Computed properties of ZrTi2Nb2N5 (R3m)

The starting structure is that of TiN (Fm-3m), with 2/5 of the Ti replaced by Nb and 1/5 of the Ti replaced by Zr in one ordered arrangement.

We optimised the atoms and lattice with plane-wave PBE in Quantum ESPRESSO, keeping the symmetry. For comparison we relaxed it with the machine-learned potential PET-OMat-S.

Computing times, on virtual CPUs of a shared server
Method | k-points | One run
PBE (Quantum ESPRESSO) | 11×11×11 | 6.1 min on 8 CPUs
PET-OMat-S | n/a | under 1 s on 1 CPU
One run is the wall time to compute the 10-atom cell from scratch, at fixed geometry with those k-points, plus any analysis of its bands, orbitals and charges, which differs between methods.

A machine-learned potential finds that this structure, once disturbed, distorts and gains at least 15 meV per atom. The density of states is a broadened average over interpolated bands, and can be 20% or more from the value at the Fermi level itself. The k-mesh alone can make changes of about 3% in the density of states, so its trend here is hardly resolved.

The crystal is trigonal, R3m (No. 160, hexagonal axes), with a = 3.096 Å, c = 38.203 Å. Its sites are N 3a (0, 0, 0.2980), 3a (0, 0, 0.8967), 3a (0, 0, 0.5010), 3a (0, 0, 0.1047), 3a (0, 0, 0.6994); Ti 3a (0, 0, 0.1992), 3a (0, 0, 0.8026); Zr 3a (0, 0, 0.4020); Nb 3a (0, 0, 0.9991), 3a (0, 0, 0.5973).

At 0 K, PET-OMat-S finds it unstable, with imaginary vibration in a supercell of 40 atoms (down to 217i cm⁻¹).

Formation energy (eV/atom): PBE gives −1.429, PET-OMat-S gives −1.426
Volume per atom (Å³): PBE gives 10.57, PET-OMat-S gives 10.68
Bulk modulus (GPa): PET-OMat-S gives 267
Density of states at E_F (states/eV per atom): PBE gives 0.40

It has no band gap in PBE, and the states at the Fermi level are mainly Ti d and Nb d.